Crystal record: Mg2HgZnTeSe3 (Pmm2)

Mg2HgZnTeSe3 was derived from Cd2HgZnTe4 (Pmm2; itself made from CdZnSe2 by substitution) by replacing Cd by Mg, then replacing 75% of the Te by Se in an ordered pattern.

Structure relaxed by r2SCAN in our DFT code. Also run on that structure: the hybrid HSE06 (VASP). Relaxed separately: PBEsol (VASP).

Computing times, on virtual CPUs of a shared AMD EPYC server
Method | k-points | One run
r2SCAN (our DFT code) | 5×3×4 | 56 s on 1 CPU
PBEsol (VASP) | 5×3×4 | not given
r2SCAN+D3(BJ) (our DFT code) | 5×3×4 | 36 s on 1 CPU
mBEEF (VASP) | 5×3×4 | not given
HSE06 (VASP) | 3×2×2 | not given
RS-DDH (VASP) | 3×2×2 | not given
One run is the wall time to compute the 8-atom cell from scratch, at fixed geometry with those k-points, plus any analysis of its bands, orbitals and charges, which differs between methods. One run of RS-DDH (VASP) leaves out the run for its permittivity.

Spin-orbit coupling is left out of the properties listed below, though the crystal holds Hg and Te.

The crystal is orthorhombic (Pmm2). Its primitive cell in extended XYZ format, in Å:
8
Lattice="0 0 4.3041 8.5495 0 0 0 6.0335 0" pbc="T T T"
Zn 4.275 2.87 2.152
Mg 6.45 0.075 0
Mg 2.1 0.075 0
Se 6.342 1.496 2.152
Se 0 4.652 0
Se 2.207 1.496 2.152
Te 4.275 4.384 0
Hg 0 3.053 2.152

Mg has 3 Se at 2.56 to 2.58 and 1 Te at 2.78 Å; Zn has 2 Se at 2.48 and 2 Te at 2.63 Å; Hg has 4 Se at 2.68 to 2.70 Å.

Property | Method and value
Band gap (eV) | r2SCAN gives 1.33, HSE06 gives 1.81, PBEsol gives 0.88
Formation energy (eV/atom) | r2SCAN gives −0.905, PBEsol gives −0.723
Volume per atom (Å³) | r2SCAN gives 27.75, PBEsol gives 27.40
Mean static permittivity | r2SCAN gives 10.8
Bulk modulus (GPa) | PBEsol gives 49
Harmonic-mean electron mass (m_e) | r2SCAN gives 0.147, PBEsol gives 0.102

In r2SCAN the gap is direct; the valence edge is mainly Te p and Se p.

At 0 K, r2SCAN finds no imaginary vibration at the zone centre. Its r2SCAN energy of mixing from Mg2HgZnTe4 and Mg2HgZnSe4 in the Pmm2 structure is +15 meV/atom.